Relaxed structures: InN

Biaxial strain was applied to InN in the (0001) plane. Positive strain is tensile. The atoms and the rest of the lattice relaxed, so that the only stress is the imposed one.

InN (P63mc), relaxed in revPBE+D3(BJ) (VASP):
{"group": "P6_3mc", "cell": {"a": 3.555, "c": 5.749}, "sites": [["In", "2b", "1/3", "2/3", 0.0007], ["N", "2b", "1/3", "2/3", 0.3793]]}

InN (P63mc), +1.5% biaxial strain in the (0001) plane, relaxed in revPBE+D3(BJ) (VASP):
{"group": "P6_3mc", "cell": {"a": 3.609, "c": 5.679}, "sites": [["In", "2b", "1/3", "2/3", 0.9976], ["N", "2b", "1/3", "2/3", 0.3824]]}

InN (P63mc), +3% biaxial strain in the (0001) plane, relaxed in revPBE+D3(BJ) (VASP):
{"group": "P6_3mc", "cell": {"a": 3.662, "c": 5.607}, "sites": [["In", "2b", "1/3", "2/3", 0.9946], ["N", "2b", "1/3", "2/3", 0.3854]]}

InN (P63mc), +4.5% biaxial strain in the (0001) plane, relaxed in revPBE+D3(BJ) (VASP):
{"group": "P6_3mc", "cell": {"a": 3.715, "c": 5.528}, "sites": [["In", "2b", "1/3", "2/3", 0.9912], ["N", "2b", "1/3", "2/3", 0.3888]]}

InN (P63mc), +4.5% biaxial strain in the (0001) plane, other dimensions held, relaxed in revPBE+D3(BJ) (VASP):
{"group": "P6_3mc", "cell": {"a": 3.715, "c": 5.748}, "sites": [["In", "2b", "1/3", "2/3", 0.9966], ["N", "2b", "1/3", "2/3", 0.3834]]}
